Relaxed structures: Y3RuGa3Ge2

In Y3RuGa3Ge2, every Ga atom was replaced by Zn, Sn, Tl or Pb. Each began in the structure of Y3RuGa3Ge2, and the atoms and the lattice relaxed within its symmetry.

Y3RuGa3Ge2 (P-62m), relaxed in PBEsol (our DFT code):
{"group": "P-62m", "cell": {"a": 6.897, "c": 4.183}, "sites": [["Ga", "3g", 0, 0.2296, 0.5], ["Ge", "2d", "1/3", "2/3", 0.5], ["Ru", "1a", 0, 0, 0], ["Y", "3f", 0, 0.5859, 0]]}

Y3RuGa3Ge2 (P-62m), relaxed in r2SCAN+SOC (our DFT code):
{"group": "P-62m", "cell": {"a": 6.974, "c": 4.211}, "sites": [["Ga", "3g", 0, 0.2274, 0.5], ["Ge", "2d", "1/3", "2/3", 0.5], ["Ru", "1a", 0, 0, 0], ["Y", "3f", 0, 0.5869, 0]]}

Y3RuGa3Ge2 (P-62m), relaxed in HSE06 (our DFT code):
{"group": "P-62m", "cell": {"a": 6.97, "c": 4.21}, "sites": [["Ga", "3g", 0, 0.2281, 0.5], ["Ge", "2d", "1/3", "2/3", 0.5], ["Ru", "1a", 0, 0, 0], ["Y", "3f", 0, 0.5873, 0]]}

Y3RuGa3Ge2 (P-62m), relaxed in optB88-vdW (CP2K):
{"group": "P-62m", "cell": {"a": 7.052, "c": 4.228}, "sites": [["Ga", "3g", 0, 0.2279, 0.5], ["Ge", "2d", "1/3", "2/3", 0.5], ["Ru", "1a", 0, 0, 0], ["Y", "3f", 0, 0.5901, 0]]}

Y3RuZn3Ge2 (P-62m), relaxed in PBEsol (our DFT code):
{"group": "P-62m", "cell": {"a": 6.847, "c": 4.177}, "sites": [["Ge", "2d", "1/3", "2/3", 0.5], ["Ru", "1a", 0, 0, 0], ["Y", "3f", 0, 0.595, 0], ["Zn", "3g", 0, 0.2356, 0.5]]}

Y3RuZn3Ge2 (P-62m), relaxed in r2SCAN+SOC (our DFT code):
{"group": "P-62m", "cell": {"a": 6.938, "c": 4.193}, "sites": [["Ge", "2d", "1/3", "2/3", 0.5], ["Ru", "1a", 0, 0, 0], ["Y", "3f", 0, 0.5956, 0], ["Zn", "3g", 0, 0.2343, 0.5]]}

Y3RuZn3Ge2 (P-62m), relaxed in HSE06 (our DFT code):
{"group": "P-62m", "cell": {"a": 6.963, "c": 4.199}, "sites": [["Ge", "2d", "1/3", "2/3", 0.5], ["Ru", "1a", 0, 0, 0], ["Y", "3f", 0, 0.5963, 0], ["Zn", "3g", 0, 0.2347, 0.5]]}

Y3RuZn3Ge2 (P-62m), relaxed in optB88-vdW (CP2K):
{"group": "P-62m", "cell": {"a": 7.02, "c": 4.2}, "sites": [["Ge", "2d", "1/3", "2/3", 0.5], ["Ru", "1a", 0, 0, 0], ["Y", "3f", 0, 0.5976, 0], ["Zn", "3g", 0, 0.2377, 0.5]]}

Y3RuSn3Ge2 (P-62m), relaxed in PBEsol (our DFT code):
{"group": "P-62m", "cell": {"a": 7.369, "c": 4.167}, "sites": [["Ge", "2d", "1/3", "2/3", 0.5], ["Ru", "1a", 0, 0, 0], ["Sn", "3g", 0, 0.2422, 0.5], ["Y", "3f", 0, 0.5904, 0]]}

Y3RuSn3Ge2 (P-62m), relaxed in r2SCAN+SOC (our DFT code):
{"group": "P-62m", "cell": {"a": 7.445, "c": 4.204}, "sites": [["Ge", "2d", "1/3", "2/3", 0.5], ["Ru", "1a", 0, 0, 0], ["Sn", "3g", 0, 0.2406, 0.5], ["Y", "3f", 0, 0.5911, 0]]}

Y3RuSn3Ge2 (P-62m), relaxed in HSE06 (our DFT code):
{"group": "P-62m", "cell": {"a": 7.407, "c": 4.208}, "sites": [["Ge", "2d", "1/3", "2/3", 0.5], ["Ru", "1a", 0, 0, 0], ["Sn", "3g", 0, 0.2407, 0.5], ["Y", "3f", 0, 0.5912, 0]]}

Y3RuSn3Ge2 (P-62m), relaxed in optB88-vdW (CP2K):
{"group": "P-62m", "cell": {"a": 7.585, "c": 4.232}, "sites": [["Ge", "2d", "1/3", "2/3", 0.5], ["Ru", "1a", 0, 0, 0], ["Sn", "3g", 0, 0.2437, 0.5], ["Y", "3f", 0, 0.5964, 0]]}

Y3RuTl3Ge2 (P-62m), relaxed in PBEsol (our DFT code):
{"group": "P-62m", "cell": {"a": 7.388, "c": 4.212}, "sites": [["Ge", "2d", "1/3", "2/3", 0.5], ["Ru", "1a", 0, 0, 0], ["Tl", "3g", 0, 0.2478, 0.5], ["Y", "3f", 0, 0.5979, 0]]}

Y3RuTl3Ge2 (P-62m), relaxed in r2SCAN+SOC (our DFT code):
{"group": "P-62m", "cell": {"a": 7.439, "c": 4.262}, "sites": [["Ge", "2d", "1/3", "2/3", 0.5], ["Ru", "1a", 0, 0, 0], ["Tl", "3g", 0, 0.2468, 0.5], ["Y", "3f", 0, 0.5996, 0]]}

Y3RuTl3Ge2 (P-62m), relaxed in HSE06 (our DFT code):
{"group": "P-62m", "cell": {"a": 7.421, "c": 4.277}, "sites": [["Ge", "2d", "1/3", "2/3", 0.5], ["Ru", "1a", 0, 0, 0], ["Tl", "3g", 0, 0.2461, 0.5], ["Y", "3f", 0, 0.599, 0]]}

Y3RuTl3Ge2 (P-62m), relaxed in optB88-vdW (CP2K):
{"group": "P-62m", "cell": {"a": 7.574, "c": 4.265}, "sites": [["Ge", "2d", "1/3", "2/3", 0.5], ["Ru", "1a", 0, 0, 0], ["Tl", "3g", 0, 0.2485, 0.5], ["Y", "3f", 0, 0.6012, 0]]}

Y3RuPb3Ge2 (P-62m), relaxed in PBEsol (our DFT code):
{"group": "P-62m", "cell": {"a": 7.579, "c": 4.176}, "sites": [["Ge", "2d", "1/3", "2/3", 0.5], ["Pb", "3g", 0, 0.2473, 0.5], ["Ru", "1a", 0, 0, 0], ["Y", "3f", 0, 0.5949, 0]]}

Y3RuPb3Ge2 (P-62m), relaxed in r2SCAN+SOC (our DFT code):
{"group": "P-62m", "cell": {"a": 7.649, "c": 4.21}, "sites": [["Ge", "2d", "1/3", "2/3", 0.5], ["Pb", "3g", 0, 0.2463, 0.5], ["Ru", "1a", 0, 0, 0], ["Y", "3f", 0, 0.5966, 0]]}

Y3RuPb3Ge2 (P-62m), relaxed in HSE06 (our DFT code):
{"group": "P-62m", "cell": {"a": 7.62, "c": 4.225}, "sites": [["Ge", "2d", "1/3", "2/3", 0.5], ["Pb", "3g", 0, 0.2455, 0.5], ["Ru", "1a", 0, 0, 0], ["Y", "3f", 0, 0.5958, 0]]}

Y3RuPb3Ge2 (P-62m), relaxed in optB88-vdW (CP2K):
{"group": "P-62m", "cell": {"a": 7.751, "c": 4.274}, "sites": [["Ge", "2d", "1/3", "2/3", 0.5], ["Pb", "3g", 0, 0.2483, 0.5], ["Ru", "1a", 0, 0, 0], ["Y", "3f", 0, 0.6017, 0]]}

Y3RuPb3Ge2 (P-62m), held on the lattice of Y3RuGa3Ge2, relaxed in r2SCAN (our DFT code):
{"group": "P-62m", "cell": {"a": 6.974, "c": 4.211}, "sites": [["Ge", "2d", "1/3", "2/3", 0.5], ["Pb", "3g", 0, 0.2495, 0.5], ["Ru", "1a", 0, 0, 0], ["Y", "3f", 0, 0.5858, 0]]}

Y3RuPb3Ge2 (P-62m), held on the lattice of Y3RuGa3Ge2, relaxed in PBEsol (our DFT code):
{"group": "P-62m", "cell": {"a": 6.898, "c": 4.183}, "sites": [["Ge", "2d", "1/3", "2/3", 0.5], ["Pb", "3g", 0, 0.2498, 0.5], ["Ru", "1a", 0, 0, 0], ["Y", "3f", 0, 0.5842, 0]]}

Y3RuPb3Ge2 (P-62m), held on the lattice of Y3RuGa3Ge2, relaxed in r2SCAN+SOC (our DFT code):
{"group": "P-62m", "cell": {"a": 6.974, "c": 4.211}, "sites": [["Ge", "2d", "1/3", "2/3", 0.5], ["Pb", "3g", 0, 0.2495, 0.5], ["Ru", "1a", 0, 0, 0], ["Y", "3f", 0, 0.586, 0]]}

Y3RuPb3Ge2 (P-62m), held on the lattice of Y3RuGa3Ge2, relaxed in HSE06 (our DFT code):
{"group": "P-62m", "cell": {"a": 6.97, "c": 4.21}, "sites": [["Ge", "2d", "1/3", "2/3", 0.5], ["Pb", "3g", 0, 0.2489, 0.5], ["Ru", "1a", 0, 0, 0], ["Y", "3f", 0, 0.5853, 0]]}

Y3RuPb3Ge2 (P-62m), held on the lattice of Y3RuGa3Ge2, relaxed in optB88-vdW (CP2K):
{"group": "P-62m", "cell": {"a": 7.051, "c": 4.229}, "sites": [["Ge", "2d", "1/3", "2/3", 0.5], ["Pb", "3g", 0, 0.2509, 0.5], ["Ru", "1a", 0, 0, 0], ["Y", "3f", 0, 0.5882, 0]]}
